Computed properties of AgAuSn (I4/mmm)

The starting structure is that of CuAuSn (I4/mmm), with Cu replaced by Ag.

Structure relaxed by PBEsol in a DFT program. Relaxed separately: the machine-learned potential MACE-MPA-0.

Computing times, on virtual CPUs of a shared Intel Xeon (Granite Rapids) server
Method | k-points | One run
PBEsol | 9×9×9 | 78 s on 1 CPU
r2SCAN | 9×9×9 | 95 s on 1 CPU
MACE-MPA-0 | n/a | under 1 s on 1 CPU
One run is the wall time to compute the 6-atom cell from scratch, at fixed geometry with those k-points, plus any analysis of its bands, orbitals and charges, which differs between methods.

The density of states is a broadened average over interpolated bands, and can be 20% or more from the value at the Fermi level itself. The k-mesh alone can make changes of about 3% in the density of states, so its trend here is hardly resolved.

Property | Method and value
Formation energy (eV/atom) | PBEsol gives −0.132, MACE-MPA-0 gives −0.115
Volume per atom (Å³) | PBEsol gives 19.72, MACE-MPA-0 gives 21.20
Bulk modulus (GPa) | PBEsol gives 99, MACE-MPA-0 gives 66
Density of states at E_F (states/eV per atom) | PBEsol gives 0.35
Shear modulus (GPa) | PBEsol gives 25, MACE-MPA-0 gives 15
Debye temperature from elasticity (K) | PBEsol gives 180, MACE-MPA-0 gives 143
Highest phonon at Γ (cm⁻¹) | PBEsol gives 149, MACE-MPA-0 gives 124

It has no band gap in PBEsol.

At 0 K, PBEsol finds no imaginary vibration at the zone centre.

The crystal is tetragonal, I4/mmm (No. 139), with a = 4.102 Å, c = 14.060 Å. Its sites are Ag 4c (0, 1/2, 0); Sn 4e (0, 0, 0.3346); Au 4e (0, 0, 0.1404).